Relaxed structures: Ti6Bi2As

One point defect at a time was put into Ti6Bi2As: Bi vacancy; As-on-Bi antisite. The perfect cell has 27 atoms. Its lattice was held, and the atoms relaxed.

Ti6Bi2As (P31m), relaxed in r2SCAN (VASP):
{"group": "P31m", "cell": {"a": 7.269, "c": 3.677}, "sites": [["As", "1a", 0, 0, 0.4995], ["Bi", "2b", "1/3", "2/3", 0.0003], ["Ti", "3c", 0, 0.3697, 0.5005], ["Ti", "3c", 0, 0.7609, 0.9995]]}

Ti6Bi2As (P31m), relaxed in PBEsol (VASP):
{"group": "P31m", "cell": {"a": 7.239, "c": 3.603}, "sites": [["As", "1a", 0, 0, 0.5004], ["Bi", "2b", "1/3", "2/3", 0.9997], ["Ti", "3c", 0, 0.2407, 0.0004], ["Ti", "3c", 0, 0.6317, 0.4997]]}

A neutral Bi vacancy in Ti6Bi2As (P31m), 27-atom cell, relaxed in r2SCAN (VASP):
{"group": "R3", "cell": {"a": 12.59, "c": 11.032}, "sites": [["As", "9b", 0.0017, 0.3394, 0.8331], ["Bi", "3a", 0, 0, 0.0095], ["Bi", "3a", 0, 0, 0.6574], ["Bi", "9b", 0.0008, 0.6692, 0.0002], ["Ti", "9b", 0.0825, 0.8698, 0.1684], ["Ti", "9b", 0.084, 0.8711, 0.4984], ["Ti", "9b", 0.0866, 0.8772, 0.8334], ["Ti", "9b", 0.1572, 0.4128, 0.6639], ["Ti", "9b", 0.1595, 0.413, 0.3365], ["Ti", "9b", 0.1727, 0.4379, 0.9993]]}

A neutral Bi vacancy in Ti6Bi2As (P31m), 27-atom cell, relaxed in PBEsol (VASP):
{"group": "R3", "cell": {"a": 12.537, "c": 10.809}, "sites": [["As", "9b", 0.0021, 0.3397, 0.1665], ["Bi", "3a", 0, 0, 0.3429], ["Bi", "3a", 0, 0, 0.9901], ["Bi", "9b", 0.0013, 0.6653, 0.0002], ["Ti", "9b", 0.0839, 0.8705, 0.5009], ["Ti", "9b", 0.0859, 0.8716, 0.8329], ["Ti", "9b", 0.0877, 0.8775, 0.1665], ["Ti", "9b", 0.1587, 0.4135, 0.9967], ["Ti", "9b", 0.1606, 0.4136, 0.6703], ["Ti", "9b", 0.1733, 0.4388, 0.3329]]}

A neutral As-on-Bi antisite in Ti6Bi2As (P31m), 27-atom cell, relaxed in r2SCAN (VASP):
{"group": "R3", "cell": {"a": 12.59, "c": 11.032}, "sites": [["As", "3a", 0, 0, 0.3336], ["As", "9b", 0.0003, 0.3404, 0.8331], ["Bi", "3a", 0, 0, 0.6692], ["Bi", "3a", 0, 0, 0.9971], ["Bi", "9b", 0.0019, 0.6668, 0.667], ["Ti", "9b", 0.0766, 0.8813, 0.1743], ["Ti", "9b", 0.0811, 0.8845, 0.4931], ["Ti", "9b", 0.0915, 0.878, 0.8332], ["Ti", "9b", 0.1567, 0.4117, 0.6639], ["Ti", "9b", 0.1592, 0.4113, 0.3382], ["Ti", "9b", 0.1675, 0.4246, 0.9972]]}

A neutral As-on-Bi antisite in Ti6Bi2As (P31m), 27-atom cell, relaxed in PBEsol (VASP):
{"group": "R3", "cell": {"a": 12.537, "c": 10.809}, "sites": [["As", "3a", 0, 0, 0.6668], ["As", "9b", 0.0005, 0.3402, 0.1665], ["Bi", "3a", 0, 0, 0.003], ["Bi", "3a", 0, 0, 0.3301], ["Bi", "9b", 0.0019, 0.6669, 0.0003], ["Ti", "9b", 0.0776, 0.8825, 0.5076], ["Ti", "9b", 0.0817, 0.8857, 0.8264], ["Ti", "9b", 0.0921, 0.8787, 0.1665], ["Ti", "9b", 0.158, 0.4125, 0.997], ["Ti", "9b", 0.1604, 0.412, 0.6716], ["Ti", "9b", 0.1683, 0.425, 0.3309]]}
